Computed properties of GaAl4N5 (Immm)

The starting structure is that of AlN (Fm-3m), with 1/5 of the Al replaced by Ga in one ordered arrangement.

Our DFT code relaxed the cell in HSE06, with our DFT code's soft PAW datasets, plane waves to 420 eV, Gaussian smearing of 0.02 eV. That geometry also served for LAK (VASP). A copy was also relaxed with r2SCAN (our DFT code) and the machine-learned potential PET-OMAD-S.

Computing times, on virtual CPUs of a shared AMD EPYC server
Method | k-points | One run
HSE06 (our DFT code) | 8×8×8 | 43 s on 4 CPUs
HSE06 (VASP) | 5×5×5 | not given
r2SCAN (our DFT code) | 8×8×8 | 43 s on 1 CPU
LAK (VASP) | 8×8×8 | not given
TASK (VASP) | 8×8×8 | not given
HISS (our DFT code) | 5×5×5 | 56 s on 1 CPU
PET-OMAD-S | n/a | under 1 s on 1 CPU
One run is the wall time to compute the 10-atom cell from scratch, at fixed geometry with those k-points, plus any analysis of its bands, orbitals and charges, which differs between methods. Semilocal runs correct the energies, forces and stresses of HSE06 (VASP) and HISS (our DFT code) for a coarse k-mesh, and a single run's time leaves them out.

The crystal is orthorhombic (Immm). Its primitive cell in fractional coordinates:
a, b, c = 2.877, 4.068, 7.616 Å; α, β, γ = 105.49°, 100.88°, 90°
N 0.8001 0.8001 0.6002
N 0.1999 0.1999 0.3998
N 0.604 0.604 0.208
N 0 0 0
N 0.396 0.396 0.792
Al 0.7988 0.2988 0.5976
Al 0.2012 0.7012 0.4024
Al 0.6013 0.1013 0.2026
Al 0.3987 0.8987 0.7974
Ga 0 0.5 0

Al has 6 N at 2.01 to 2.05 Å; Ga has 6 N at 2.03 to 2.08 Å.

Band gap (eV): HSE06 gives 4.61, r2SCAN gives 3.81, LAK gives 4.25
Formation energy (eV/atom): HSE06 gives −1.090, r2SCAN gives −1.189, PET-OMAD-S gives −1.139
Volume per atom (Å³): HSE06 gives 8.42, r2SCAN gives 8.47, PET-OMAD-S gives 8.52
Bulk modulus (GPa): PET-OMAD-S gives 258
Harmonic-mean electron mass (m_e): r2SCAN gives 0.546, LAK gives 0.536
Harmonic-mean hole mass (m_e): r2SCAN gives 0.67, LAK gives 0.67
Shear modulus (GPa): PET-OMAD-S gives 195
Debye temperature from elasticity (K): PET-OMAD-S gives 1022
Highest TO phonon at Γ (cm⁻¹): PET-OMAD-S gives 766

In HSE06 the gap is indirect.

At 0 K, PBEsol in our DFT code finds no imaginary vibration at the zone centre.